Relaxed structures: PtNiSi2

Biaxial strain was applied to PtNiSi2 in the (001) plane. Positive strain is tensile. The atoms and the rest of the lattice relaxed, so that the only stress is the imposed one.

PtNiSi2 (Pmc21), -0.75% biaxial strain in the (001) plane, relaxed in PBE:
{"group": "Pmc2_1", "cell": {"a": 3.449, "b": 5.817, "c": 5.443}, "sites": [["Ni", "2a", 0, 0.0521, 0.5046], ["Pt", "2b", 0.5, 0.4307, 0.5002], ["Si", "2a", 0, 0.3111, 0.1754], ["Si", "2b", 0.5, 0.1473, 0.8198]]}

PtNiSi2 (Pmc21), -1.5% biaxial strain in the (001) plane, relaxed in PBE:
{"group": "Pmc2_1", "cell": {"a": 3.423, "b": 5.773, "c": 5.482}, "sites": [["Ni", "2a", 0, 0.0528, 0.5047], ["Pt", "2b", 0.5, 0.4303, 0.4997], ["Si", "2a", 0, 0.3105, 0.1754], ["Si", "2b", 0.5, 0.1479, 0.8202]]}

PtNiSi2 (Pmc21), -2.25% biaxial strain in the (001) plane, relaxed in PBE:
{"group": "Pmc2_1", "cell": {"a": 3.397, "b": 5.729, "c": 5.527}, "sites": [["Ni", "2a", 0, 0.0534, 0.5049], ["Pt", "2b", 0.5, 0.4299, 0.4991], ["Si", "2a", 0, 0.31, 0.1757], ["Si", "2b", 0.5, 0.1485, 0.8203]]}

PtNiSi2 (Pmc21), -2.25% biaxial strain in the (001) plane, other dimensions held, relaxed in PBE:
{"group": "Pmc2_1", "cell": {"a": 3.397, "b": 5.729, "c": 5.409}, "sites": [["Ni", "2a", 0, 0.0546, 0.5068], ["Pt", "2b", 0.5, 0.43, 0.4982], ["Si", "2a", 0, 0.3097, 0.1736], ["Si", "2b", 0.5, 0.1465, 0.8214]]}
